Crystal record: Ce2CoAgIn (Pmc21)

The starting structure is that of Ce2Ni2In (P4/mbm), with Ni replaced by equal parts of Co and Ag in one ordered arrangement.

We optimised the atoms and lattice with plane-wave PBE in VASP, keeping the symmetry. For comparison we relaxed it with the machine-learned potential MACE-MPA-0.

Computing times, on virtual CPUs of a shared server
Method | k-points | One run
PBE (VASP) | 8×4×4 | 8.1 min on 16 CPUs
MACE-MPA-0 | n/a | under 1 s on 1 CPU
One run is the wall time to compute the 10-atom cell from scratch, at fixed geometry with those k-points, plus any analysis of its bands, orbitals and charges, which differs between methods.

The density of states is a broadened average over interpolated bands, and can be 20% or more from the value at the Fermi level itself. The spins were started parallel, and another order may lie lower.

data_Ce2CoAgIn
_symmetry_space_group_name_H-M 'Pmc21'
_symmetry_Int_Tables_number 26
_cell_length_a 3.755
_cell_length_b 7.717
_cell_length_c 7.873
_cell_angle_alpha 90
_cell_angle_beta 90
_cell_angle_gamma 90
loop_
_atom_site_label
_atom_site_fract_x
_atom_site_fract_y
_atom_site_fract_z
Co1 0 0.3661 0.1544
Ag1 0 0.1416 0.8675
In1 0 0.2491 0.4993
Ce1 0.5 0.1075 0.1753
Ce2 0.5 0.5455 0.3035

At 0 K, MACE-MPA-0 finds a vibration that is very soft or unstable.

Property | PBE | MACE-MPA-0
Formation energy (eV/atom) | −0.295 | −0.293
Spin moment per atom (μB) | 0.04 | n/a
Volume per atom (Å³) | 22.82 | 22.91
Bulk modulus (GPa) | n/a | 66
Density of states at E_F (states/eV per atom) | 1.86 | n/a

It has no band gap in PBE, and the states at the Fermi level are mainly Ce f. PBE in the program GPAW has no result, as it didn't converge within the allowed steps. RPBE in the program GPAW has no result, as it didn't converge within the allowed steps.